Relaxed structures: VCrO2Cl2

Sheets with different numbers of (001) layers were taken from layered VCrO2Cl2, stacked as in the bulk. Indices refer to the conventional cell of the ordered crystal (Pmm2). Each sheet stands free in vacuum, and its atoms and in-plane lattice relaxed.

A sheet of VCrO2Cl2 (Pmm2), 1 layer, spin-polarized, relaxed in rev-vdW-DF2 (VASP):
6
Lattice="3.2346 0 0 0 3.8123 0 0 0 18.1063" pbc="T T F"
Cl 0 1.906 6.485
Cr 1.617 1.906 8.16
O 1.617 0 8.631
O 0 1.906 9.429
V 0 0 9.913
Cl 1.617 0 11.628

A sheet of VCrO2Cl2 (Pmm2), 2 layers, spin-polarized, relaxed in rev-vdW-DF2 (VASP):
12
Lattice="3.2499 0 0 0 3.8089 0 0 0 25.8305" pbc="T T F"
Cl 0 1.904 6.466
Cr 1.625 1.904 8.135
O 1.625 0 8.604
O 0 1.904 9.406
V 0 0 9.882
Cl 1.625 0 11.585
Cl 0 1.904 14.246
Cr 1.625 1.904 15.915
O 1.625 0 16.383
O 0 1.904 17.187
V 0 0 17.66
Cl 1.625 0 19.367

A sheet of VCrO2Cl2 (Pmm2), 3 layers, spin-polarized, relaxed in rev-vdW-DF2 (VASP):
18
Lattice="3.2495 0 0 0 3.8088 0 0 0 33.5547" pbc="T T F"
Cl 0 1.904 6.435
Cr 1.625 1.904 8.104
O 1.625 0 8.573
O 0 1.904 9.374
V 0 0 9.851
Cl 1.625 0 11.556
Cl 0 1.904 14.219
Cr 1.625 1.904 15.888
O 1.625 0 16.355
O 0 1.904 17.16
V 0 0 17.634
Cl 1.625 0 19.337
Cl 0 1.904 21.999
Cr 1.625 1.904 23.669
O 1.625 0 24.137
O 0 1.904 24.94
V 0 0 25.415
Cl 1.625 0 27.122
